Relaxed structures: Sn3GeS3Se5

In Sn3GeS3Se5, one Sn atom in 12 (site 2 of 3) was replaced by Cr, Nb or In. All runs used one cell of 48 atoms, in which the atoms and the lattice relaxed.

Sn3GeS3Se5 (P3m1), relaxed in r2SCAN+rVV10 (our DFT code):
{"group": "P3m1", "cell": {"a": 3.709, "c": 24.4}, "sites": [["Ge", "1a", 0, 0, 0.2571], ["S", "1b", "1/3", "2/3", 0.3112], ["S", "1b", "1/3", "2/3", 0.5595], ["S", "1c", "2/3", "1/3", 0.6818], ["Se", "1b", "1/3", "2/3", 0.0695], ["Se", "1b", "1/3", "2/3", 0.8073], ["Se", "1c", "2/3", "1/3", 0.1977], ["Se", "1c", "2/3", "1/3", 0.434], ["Se", "1c", "2/3", "1/3", 0.9373], ["Sn", "1a", 0, 0, 0.0034], ["Sn", "1a", 0, 0, 0.4998], ["Sn", "1a", 0, 0, 0.7413]]}

Sn3GeS3Se5 (P3m1), relaxed in rVV10 (our DFT code):
{"group": "P3m1", "cell": {"a": 3.809, "c": 23.746}, "sites": [["Ge", "1a", 0, 0, 0.2585], ["S", "1b", "1/3", "2/3", 0.3156], ["S", "1b", "1/3", "2/3", 0.5612], ["S", "1c", "2/3", "1/3", 0.6779], ["Se", "1b", "1/3", "2/3", 0.0739], ["Se", "1b", "1/3", "2/3", 0.8092], ["Se", "1c", "2/3", "1/3", 0.1958], ["Se", "1c", "2/3", "1/3", 0.4299], ["Se", "1c", "2/3", "1/3", 0.9349], ["Sn", "1a", 0, 0, 0.0043], ["Sn", "1a", 0, 0, 0.499], ["Sn", "1a", 0, 0, 0.74]]}

Sn3GeS3Se5 (P3m1), relaxed in vdW-DF3-opt1 (Quantum ESPRESSO):
{"group": "P3m1", "cell": {"a": 3.728, "c": 23.603}, "sites": [["Ge", "1a", 0, 0, 0.2582], ["S", "1b", "1/3", "2/3", 0.6781], ["S", "1c", "2/3", "1/3", 0.3149], ["S", "1c", "2/3", "1/3", 0.5607], ["Se", "1b", "1/3", "2/3", 0.1962], ["Se", "1b", "1/3", "2/3", 0.4296], ["Se", "1b", "1/3", "2/3", 0.9356], ["Se", "1c", "2/3", "1/3", 0.0739], ["Se", "1c", "2/3", "1/3", 0.8092], ["Sn", "1a", 0, 0, 0.0047], ["Sn", "1a", 0, 0, 0.4984], ["Sn", "1a", 0, 0, 0.7403]]}

Cr substituting for Sn (site 2 of 3) in Sn3GeS3Se5 (P3m1), 1 in 12, spin-polarized, relaxed in r2SCAN+rVV10 (our DFT code):
{"group": "P3m1", "cell": {"a": 7.383, "c": 24.274}, "sites": [["Cr", "1a", 0, 0, 0.4992], ["Ge", "1a", 0, 0, 0.2592], ["Ge", "3d", 0.5003, 0.0006, 0.2594], ["S", "1b", "1/3", "2/3", 0.6791], ["S", "1c", "2/3", "1/3", 0.3141], ["S", "1c", "2/3", "1/3", 0.5608], ["S", "3d", 0.1594, 0.3187, 0.5561], ["S", "3d", 0.1663, 0.3326, 0.3138], ["S", "3d", 0.3329, 0.1664, 0.6793], ["Se", "1b", "1/3", "2/3", 0.1995], ["Se", "1b", "1/3", "2/3", 0.4315], ["Se", "1b", "1/3", "2/3", 0.9366], ["Se", "1c", "2/3", "1/3", 0.0701], ["Se", "1c", "2/3", "1/3", 0.8058], ["Se", "3d", 0.1667, 0.3333, 0.0701], ["Se", "3d", 0.1668, 0.3336, 0.8059], ["Se", "3d", 0.3162, 0.1581, 0.4361], ["Se", "3d", 0.3333, 0.1667, 0.9366], ["Se", "3d", 0.3337, 0.1668, 0.1993], ["Sn", "1a", 0, 0, 0.0033], ["Sn", "1a", 0, 0, 0.7394], ["Sn", "3d", 0.0002, 0.5001, 0.7392], ["Sn", "3d", 0.0002, 0.5001, 0.5012], ["Sn", "3d", 0.5, 0, 0.0033]]}

Cr substituting for Sn (site 2 of 3) in Sn3GeS3Se5 (P3m1), 1 in 12, spin-polarized, relaxed in rVV10 (our DFT code) (doubtful: it relaxed to a cell whose proportions differ from the given one's by over 8%):
{"group": "P3m1", "cell": {"a": 7.632, "c": 23.103}, "sites": [["Cr", "1a", 0, 0, 0.4955], ["Ge", "1a", 0, 0, 0.2646], ["Ge", "3d", 0.5011, 0.0021, 0.2648], ["S", "1b", "1/3", "2/3", 0.6717], ["S", "1c", "2/3", "1/3", 0.3238], ["S", "1c", "2/3", "1/3", 0.5591], ["S", "3d", 0.1561, 0.3121, 0.554], ["S", "3d", 0.1664, 0.3329, 0.3232], ["S", "3d", 0.3329, 0.1664, 0.6721], ["Se", "1b", "1/3", "2/3", 0.201], ["Se", "1b", "1/3", "2/3", 0.4239], ["Se", "1b", "1/3", "2/3", 0.9344], ["Se", "1c", "2/3", "1/3", 0.0772], ["Se", "1c", "2/3", "1/3", 0.8067], ["Se", "3d", 0.1668, 0.3336, 0.8068], ["Se", "3d", 0.1668, 0.3337, 0.0773], ["Se", "3d", 0.311, 0.1555, 0.4295], ["Se", "3d", 0.3332, 0.1666, 0.9345], ["Se", "3d", 0.3342, 0.1671, 0.2004], ["Sn", "1a", 0, 0, 0.0059], ["Sn", "1a", 0, 0, 0.7359], ["Sn", "3d", 0.0002, 0.5001, 0.7356], ["Sn", "3d", 0.0012, 0.5006, 0.4963], ["Sn", "3d", 0.5, 0, 0.0057]]}

Nb substituting for Sn (site 2 of 3) in Sn3GeS3Se5 (P3m1), 1 in 12, relaxed in r2SCAN+rVV10 (our DFT code):
{"group": "P3m1", "cell": {"a": 7.421, "c": 24.367}, "sites": [["Ge", "1a", 0, 0, 0.2567], ["Ge", "3d", 0.0008, 0.5004, 0.2574], ["Nb", "1a", 0, 0, 0.5157], ["S", "1b", "1/3", "2/3", 0.681], ["S", "1c", "2/3", "1/3", 0.3119], ["S", "1c", "2/3", "1/3", 0.5589], ["S", "3d", 0.1649, 0.3297, 0.5591], ["S", "3d", 0.1686, 0.3372, 0.3115], ["S", "3d", 0.3333, 0.1667, 0.6812], ["Se", "1b", "1/3", "2/3", 0.1975], ["Se", "1b", "1/3", "2/3", 0.4331], ["Se", "1b", "1/3", "2/3", 0.9368], ["Se", "1c", "2/3", "1/3", 0.0692], ["Se", "1c", "2/3", "1/3", 0.8068], ["Se", "3d", 0.1665, 0.3331, 0.0692], ["Se", "3d", 0.1668, 0.3336, 0.8068], ["Se", "3d", 0.3058, 0.1529, 0.4367], ["Se", "3d", 0.3336, 0.1668, 0.9367], ["Se", "3d", 0.3358, 0.1679, 0.1979], ["Sn", "1a", 0, 0, 0.0029], ["Sn", "1a", 0, 0, 0.741], ["Sn", "3d", 0.5, 0, 0.0031], ["Sn", "3d", 0.5, 0.0001, 0.7409], ["Sn", "3d", 0.5041, 0.0083, 0.4958]]}

Nb substituting for Sn (site 2 of 3) in Sn3GeS3Se5 (P3m1), 1 in 12, relaxed in rVV10 (our DFT code):
{"group": "P3m1", "cell": {"a": 7.621, "c": 23.736}, "sites": [["Ge", "1a", 0, 0, 0.2567], ["Ge", "3d", 0.0011, 0.5005, 0.2579], ["Nb", "1a", 0, 0, 0.5169], ["S", "1b", "1/3", "2/3", 0.6781], ["S", "1c", "2/3", "1/3", 0.3154], ["S", "1c", "2/3", "1/3", 0.5599], ["S", "3d", 0.162, 0.3239, 0.5602], ["S", "3d", 0.1695, 0.339, 0.3148], ["S", "3d", 0.3339, 0.167, 0.6784], ["Se", "1b", "1/3", "2/3", 0.1944], ["Se", "1b", "1/3", "2/3", 0.4284], ["Se", "1b", "1/3", "2/3", 0.9349], ["Se", "1c", "2/3", "1/3", 0.0739], ["Se", "1c", "2/3", "1/3", 0.8098], ["Se", "3d", 0.1665, 0.3329, 0.0739], ["Se", "3d", 0.1668, 0.3335, 0.8097], ["Se", "3d", 0.3013, 0.1506, 0.4326], ["Se", "3d", 0.3334, 0.1667, 0.9348], ["Se", "3d", 0.3355, 0.1678, 0.1951], ["Sn", "1a", 0, 0, 0.0042], ["Sn", "1a", 0, 0, 0.7406], ["Sn", "3d", 0, 0.5, 0.0044], ["Sn", "3d", 0.5001, 0.0002, 0.7406], ["Sn", "3d", 0.5052, 0.0104, 0.4932]]}

In substituting for Sn (site 2 of 3) in Sn3GeS3Se5 (P3m1), 1 in 12, relaxed in r2SCAN+rVV10 (our DFT code):
{"group": "P3m1", "cell": {"a": 7.4, "c": 24.531}, "sites": [["Ge", "1a", 0, 0, 0.2561], ["Ge", "3d", 0.5002, 0.0004, 0.256], ["In", "1a", 0, 0, 0.5041], ["S", "1b", "1/3", "2/3", 0.6829], ["S", "1c", "2/3", "1/3", 0.3098], ["S", "1c", "2/3", "1/3", 0.5601], ["S", "3d", 0.1665, 0.333, 0.31], ["S", "3d", 0.1705, 0.341, 0.5604], ["S", "3d", 0.3333, 0.1666, 0.6826], ["Se", "1b", "1/3", "2/3", 0.1969], ["Se", "1b", "1/3", "2/3", 0.4331], ["Se", "1b", "1/3", "2/3", 0.9371], ["Se", "1c", "2/3", "1/3", 0.069], ["Se", "1c", "2/3", "1/3", 0.8077], ["Se", "3d", 0.1665, 0.3331, 0.8078], ["Se", "3d", 0.1667, 0.3333, 0.069], ["Se", "3d", 0.333, 0.1665, 0.1967], ["Se", "3d", 0.3334, 0.1667, 0.9371], ["Se", "3d", 0.3371, 0.1686, 0.4335], ["Sn", "1a", 0, 0, 0.003], ["Sn", "1a", 0, 0, 0.742], ["Sn", "3d", 0.0002, 0.5001, 0.742], ["Sn", "3d", 0.0017, 0.5008, 0.5013], ["Sn", "3d", 0.5, 0, 0.003]]}

In substituting for Sn (site 2 of 3) in Sn3GeS3Se5 (P3m1), 1 in 12, relaxed in rVV10 (our DFT code) (doubtful: it relaxed to a cell whose proportions differ from the given one's by over 8%):
{"group": "P3m1", "cell": {"a": 7.675, "c": 23.095}, "sites": [["Ge", "1a", 0, 0, 0.2626], ["Ge", "3d", 0.5003, 0.0006, 0.263], ["In", "1a", 0, 0, 0.4996], ["S", "1b", "1/3", "2/3", 0.6749], ["S", "1c", "2/3", "1/3", 0.3216], ["S", "1c", "2/3", "1/3", 0.5574], ["S", "3d", 0.1659, 0.3318, 0.3209], ["S", "3d", 0.1714, 0.3427, 0.5575], ["S", "3d", 0.3329, 0.1664, 0.6744], ["Se", "1b", "1/3", "2/3", 0.1994], ["Se", "1b", "1/3", "2/3", 0.4221], ["Se", "1b", "1/3", "2/3", 0.9354], ["Se", "1c", "2/3", "1/3", 0.0777], ["Se", "1c", "2/3", "1/3", 0.8086], ["Se", "3d", 0.1666, 0.3331, 0.8088], ["Se", "3d", 0.1666, 0.3333, 0.0778], ["Se", "3d", 0.331, 0.1655, 0.424], ["Se", "3d", 0.3333, 0.1667, 0.9354], ["Se", "3d", 0.3335, 0.1668, 0.199], ["Sn", "1a", 0, 0, 0.0064], ["Sn", "1a", 0, 0, 0.7379], ["Sn", "3d", 0.0003, 0.5001, 0.7379], ["Sn", "3d", 0.5, 0, 0.0064], ["Sn", "3d", 0.5, 0.0001, 0.4938]]}

In substituting for Sn (site 2 of 3) in Sn3GeS3Se5 (P3m1), 1 in 12, relaxed in vdW-DF3-opt1 (Quantum ESPRESSO) (doubtful: it relaxed to a cell whose proportions differ from the given one's by over 8%):
{"group": "P3m1", "cell": {"a": 7.505, "c": 22.943}, "sites": [["Ge", "1a", 0, 0, 0.2641], ["Ge", "3d", 0.5003, 0.0006, 0.2646], ["In", "1a", 0, 0, 0.4976], ["S", "1b", "1/3", "2/3", 0.6743], ["S", "1c", "2/3", "1/3", 0.3231], ["S", "1c", "2/3", "1/3", 0.5553], ["S", "3d", 0.166, 0.332, 0.3223], ["S", "3d", 0.1715, 0.343, 0.5555], ["S", "3d", 0.333, 0.1665, 0.6739], ["Se", "1b", "1/3", "2/3", 0.2015], ["Se", "1b", "1/3", "2/3", 0.42], ["Se", "1b", "1/3", "2/3", 0.9365], ["Se", "1c", "2/3", "1/3", 0.0783], ["Se", "1c", "2/3", "1/3", 0.808], ["Se", "3d", 0.1665, 0.3331, 0.8082], ["Se", "3d", 0.1666, 0.3332, 0.0784], ["Se", "3d", 0.3302, 0.1651, 0.4218], ["Se", "3d", 0.3334, 0.1667, 0.9365], ["Se", "3d", 0.3336, 0.1668, 0.2011], ["Sn", "1a", 0, 0, 0.0073], ["Sn", "1a", 0, 0, 0.7376], ["Sn", "3d", 0.0003, 0.5002, 0.7375], ["Sn", "3d", 0.5, 0, 0.0073], ["Sn", "3d", 0.5, 0.0001, 0.4916]]}
